Crystal record: K5AuI4 (C2/m)

This crystal was derived from K5AuCl4 (C2/m) by replacing Cl by I.

Method
We optimised the atoms and lattice with plane-wave r2SCAN in our DFT code, keeping the symmetry. We then ran G0W0@HSE06 (VASP) on the result. For comparison we relaxed it with PBEsol (our DFT code).

Computing times, on virtual CPUs of a shared Intel Xeon server
Method | k-points | One run
r2SCAN (our DFT code) | 6×6×6 | 3.2 min on 4 CPUs
PBEsol (our DFT code) | 6×6×6 | 4.3 min on 2 CPUs
r2SCAN+SOC (our DFT code) | 6×6×6 | 7.6 min on 6 CPUs
HSE06 (our DFT code) | 3×3×3 | 3.3 min on 2 CPUs
DD-PBE0 (VASP) | 3×3×3 | not given
G0W0@HSE06 (VASP) | 2×2×2 | not given
evGW@r2SCAN (VASP) | 2×2×2 | not given
One run is the wall time to compute the 10-atom cell from scratch, at fixed geometry with those k-points, plus any analysis of its bands, orbitals and charges, which differs between methods. One run of DD-PBE0 (VASP) leaves out the run for its permittivity.

The G0W0@HSE06 gap is rough, as its basis and k-mesh aren't fully converged. Spin-orbit coupling is left out of the properties listed below, though the crystal holds I. The formation energy's elemental references include the I2 molecule.

Structure
The crystal is monoclinic (C2/m). Its primitive cell in POSCAR format:
K5AuI4
1.0
0 -4.9626 0
-8.2256 2.4813 -0.0187
-2.2292 2.4813 -10.5821
I K Au
4 5 1
Direct
0.8016 0.9067 0.6965
0.1984 0.0933 0.3035
0.6017 0.3037 0.8996
0.3983 0.6963 0.1004
0 0 0
0.8024 0.3974 0.2074
0.1976 0.6026 0.7926
0.5949 0.7856 0.4043
0.4051 0.2144 0.5957
0 0.5 0.5

Stability
At 0 K, r2SCAN finds no imaginary vibration at the zone centre.

Properties
Band gap (eV): r2SCAN gives 3.76, G0W0@HSE06 gives 5.74, PBEsol gives 3.43
Formation energy (eV/atom): r2SCAN gives −1.504, PBEsol gives −1.304
Volume per atom (Å³): r2SCAN gives 43.18, PBEsol gives 41.71
Bulk modulus (GPa): PBEsol gives 12
Harmonic-mean electron mass (m_e): r2SCAN gives 0.941, PBEsol gives 0.919
Shear modulus (GPa): PBEsol gives 6

In r2SCAN the gap is direct; the valence edge is mainly Au s. evGW@r2SCAN tends to overestimate gaps. The self-consistent evGW@r2SCAN in the program VASP gives a band gap of 6.28 eV.